Relaxed structures: ZrRhZnIn

In ZrRhZnIn, one Zr atom in 8 was replaced by Ta or W. All runs used one cell of 32 atoms, in which the atoms and the lattice relaxed.

Ta substituting for Zr in ZrRhZnIn (F-43m), 1 in 8, relaxed in r2SCAN:
{"group": "F-43m", "cell": {"a": 12.989}, "sites": [["In", "4c", 0.25, 0.25, 0.25], ["In", "4d", 0.25, 0.25, 0.75], ["In", "24f", 0, 0, 0.2524], ["Rh", "16e", 0.1188, 0.1188, 0.1188], ["Rh", "16e", 0.1258, 0.1258, 0.6258], ["Ta", "4a", 0, 0, 0], ["Zn", "16e", 0.1216, 0.1216, 0.8784], ["Zn", "16e", 0.1251, 0.1251, 0.3749], ["Zr", "4b", 0, 0, 0.5], ["Zr", "24g", 0.0005, 0.25, 0.75]]}

Ta substituting for Zr in ZrRhZnIn (F-43m), 1 in 8, relaxed in PBEsol:
{"group": "F-43m", "cell": {"a": 12.905}, "sites": [["In", "4c", 0.25, 0.25, 0.25], ["In", "4d", 0.25, 0.25, 0.75], ["In", "24f", 0, 0, 0.2523], ["Rh", "16e", 0.1193, 0.1193, 0.1193], ["Rh", "16e", 0.1257, 0.1257, 0.6257], ["Ta", "4a", 0, 0, 0], ["Zn", "16e", 0.122, 0.122, 0.878], ["Zn", "16e", 0.1251, 0.1251, 0.3749], ["Zr", "4b", 0, 0, 0.5], ["Zr", "24g", 0.0003, 0.25, 0.75]]}

Ta substituting for Zr in ZrRhZnIn (F-43m), 1 in 8, relaxed in r2SCAN+SOC:
{"group": "F-43m", "cell": {"a": 12.988}, "sites": [["In", "4c", 0.25, 0.25, 0.25], ["In", "4d", 0.25, 0.25, 0.75], ["In", "24f", 0, 0, 0.2524], ["Rh", "16e", 0.1187, 0.1187, 0.1187], ["Rh", "16e", 0.1258, 0.1258, 0.6258], ["Ta", "4a", 0, 0, 0], ["Zn", "16e", 0.1216, 0.1216, 0.8784], ["Zn", "16e", 0.1251, 0.1251, 0.3749], ["Zr", "4b", 0, 0, 0.5], ["Zr", "24g", 0.0005, 0.25, 0.75]]}

W substituting for Zr in ZrRhZnIn (F-43m), 1 in 8, relaxed in r2SCAN:
{"group": "F-43m", "cell": {"a": 12.986}, "sites": [["In", "4c", 0.25, 0.25, 0.25], ["In", "4d", 0.25, 0.25, 0.75], ["In", "24f", 0, 0, 0.2538], ["Rh", "16e", 0.115, 0.115, 0.115], ["Rh", "16e", 0.1262, 0.1262, 0.6262], ["W", "4a", 0, 0, 0], ["Zn", "16e", 0.1207, 0.1207, 0.8793], ["Zn", "16e", 0.1247, 0.1247, 0.3753], ["Zr", "4b", 0, 0, 0.5], ["Zr", "24g", 0.0002, 0.25, 0.25]]}

W substituting for Zr in ZrRhZnIn (F-43m), 1 in 8, relaxed in PBEsol:
{"group": "F-43m", "cell": {"a": 12.901}, "sites": [["In", "4c", 0.25, 0.25, 0.25], ["In", "4d", 0.25, 0.25, 0.75], ["In", "24f", 0, 0, 0.2537], ["Rh", "16e", 0.1157, 0.1157, 0.1157], ["Rh", "16e", 0.1261, 0.1261, 0.6261], ["W", "4a", 0, 0, 0], ["Zn", "16e", 0.1212, 0.1212, 0.8788], ["Zn", "16e", 0.1248, 0.1248, 0.3752], ["Zr", "4b", 0, 0, 0.5], ["Zr", "24g", 0.0005, 0.25, 0.25]]}

W substituting for Zr in ZrRhZnIn (F-43m), 1 in 8, relaxed in r2SCAN+SOC:
{"group": "F-43m", "cell": {"a": 12.985}, "sites": [["In", "4c", 0.25, 0.25, 0.25], ["In", "4d", 0.25, 0.25, 0.75], ["In", "24f", 0, 0, 0.2538], ["Rh", "16e", 0.115, 0.115, 0.115], ["Rh", "16e", 0.1263, 0.1263, 0.6263], ["W", "4a", 0, 0, 0], ["Zn", "16e", 0.1207, 0.1207, 0.8793], ["Zn", "16e", 0.1247, 0.1247, 0.3753], ["Zr", "4b", 0, 0, 0.5], ["Zr", "24g", 0.0002, 0.25, 0.25]]}
